Computed properties of CoNi2Sn4 (C2/m)

The starting structure is a calculated one from the Alexandria database (agm003463099).

We optimised the atoms and lattice with plane-wave r2SCAN in our DFT code, keeping the symmetry. We then ran the hybrid HSE06 (our DFT code) on the result. For comparison we relaxed it with PBEsol (our DFT code) and the machine-learned potential SevenNet-0.

Computing times, on virtual CPUs of a shared AMD EPYC server
Method | k-points | One run
r2SCAN (our DFT code) | 9×9×7 | 2.3 min on 1 CPU
r2SCAN (VASP) | 9×9×7 | not given
PBEsol (our DFT code) | 9×9×7 | 88 s on 1 CPU
r2SCAN (our DFT code, second run) | 9×9×7 | 1.9 min on 1 CPU
mBEEF (VASP) | 9×9×7 | not given
HSE06 (our DFT code) | 9×9×7 | 84 s on 12 CPUs
SevenNet-0 | n/a | under 1 s on 1 CPU
One run is the wall time to compute the 7-atom cell from scratch, at fixed geometry with those k-points, plus any analysis of its bands, orbitals and charges, which differs between methods.

The properties listed below are for a state with no moment on Co or Ni. HSE06 tends to make a metal's bands too wide and its moments too large, so a GGA is often nearer to measurement. The density of states is a broadened average over interpolated bands, and can be 20% or more from the value at the Fermi level itself.

{"space_group": "C2/m (No. 12)", "abc_angstrom": [12.209, 4.014, 5.217], "angles": [90, 105.14, 90], "sites": [["Co", "2a", 0, 0, 0], ["Ni", "4i", 0.2164, 0, 0.3358], ["Sn", "4i", 0.169, 0, 0.8111], ["Sn", "4i", 0.5727, 0, 0.3063]]}

At 0 K, PBEsol finds no imaginary vibration at the zone centre.

Property | Method and value
Formation energy (eV/atom) | r2SCAN gives −0.079, PBEsol gives −0.231, SevenNet-0 gives −0.212
Volume per atom (Å³) | r2SCAN gives 17.63, PBEsol gives 17.36, SevenNet-0 gives 18.20
Bulk modulus (GPa) | PBEsol gives 119, SevenNet-0 gives 107
Density of states at E_F (states/eV per atom) | r2SCAN gives 0.52, HSE06 gives 0.36, PBEsol gives 0.55
Shear modulus (GPa) | PBEsol gives 55, SevenNet-0 gives 24
Debye temperature from elasticity (K) | PBEsol gives 321, SevenNet-0 gives 217
Highest phonon at Γ (cm⁻¹) | PBEsol gives 259, SevenNet-0 gives 220

It has no band gap in r2SCAN, and the states at the Fermi level are mainly Sn p, Ni d and Co d. It has none in HSE06 either.